HfTi3S8 (R-3m)

HfTi3S8 was modelled from HfTi3Te8 (R-3m) by replacing Te by S.

How was it computed?
The geometry is from r2SCAN+D3(BJ) (VASP, 450 eV cutoff) under symmetry constraints. Single-point runs followed with the hybrid HSE06+D3(BJ) (VASP) and OFR2 (VASP). Values from rev-vdW-DF2 (Quantum ESPRESSO) follow a separate relaxation.

Computing times, on virtual CPUs of a shared Intel Xeon server
Method | k-points | One run
r2SCAN+D3(BJ) (VASP) | 5×5×5 | not given
r2SCAN+D3(BJ) (GPAW) | 5×5×5 | 12 min on 8 CPUs
rev-vdW-DF2 (Quantum ESPRESSO) | 5×5×5 | not given
OFR2 (VASP) | 5×5×5 | not given
HSE06+D3(BJ) (VASP) | 3×3×3 | not given
One run is the wall time to compute the 12-atom cell from scratch, at fixed geometry with those k-points, plus any analysis of its bands, orbitals and charges, which differs between methods.

The formation energy's elemental references include the S8 molecule. OFR2 is an orbital-free form of r2SCAN, made for metals, which takes the density's Laplacian in place of the kinetic energy density. OFR2 typically makes a semiconductor's gap 1.0 eV too narrow.

Where are the atoms?
The crystal is trigonal (R-3m). Its primitive cell in POSCAR format:
HfTi3S8
1.0
3.4651 2.0006 5.8968
-3.4651 2.0006 5.8968
0 -4.0011 5.8968
Ti S Hf
3 8 1
Direct
0.5 0.5 0
0 0.5 0.5
0.5 0 0.5
0.255 0.255 0.255
0.745 0.745 0.745
0.748 0.2634 0.748
0.252 0.7366 0.252
0.748 0.748 0.2634
0.252 0.252 0.7366
0.2634 0.748 0.748
0.7366 0.252 0.252
0 0 0

Hf has 6 S at 2.50 Å; Ti has 6 S at 2.43 Å.

What does the calculation predict?
Property | Method and value
Band gap (eV) | r2SCAN+D3(BJ) gives 0.31, HSE06+D3(BJ) gives 0.78, rev-vdW-DF2 gives 0.00, OFR2 gives 0.21
Formation energy (eV/atom) | r2SCAN+D3(BJ) gives −1.635, rev-vdW-DF2 gives −1.516
Volume per atom (Å³) | r2SCAN+D3(BJ) gives 20.44, rev-vdW-DF2 gives 20.42
Harmonic-mean electron mass (m_e) | r2SCAN+D3(BJ) gives 0.511
Harmonic-mean hole mass (m_e) | r2SCAN+D3(BJ) gives 0.26

In r2SCAN+D3(BJ) the gap is direct; the valence edge is mainly S p; the conduction edge is mainly Ti d.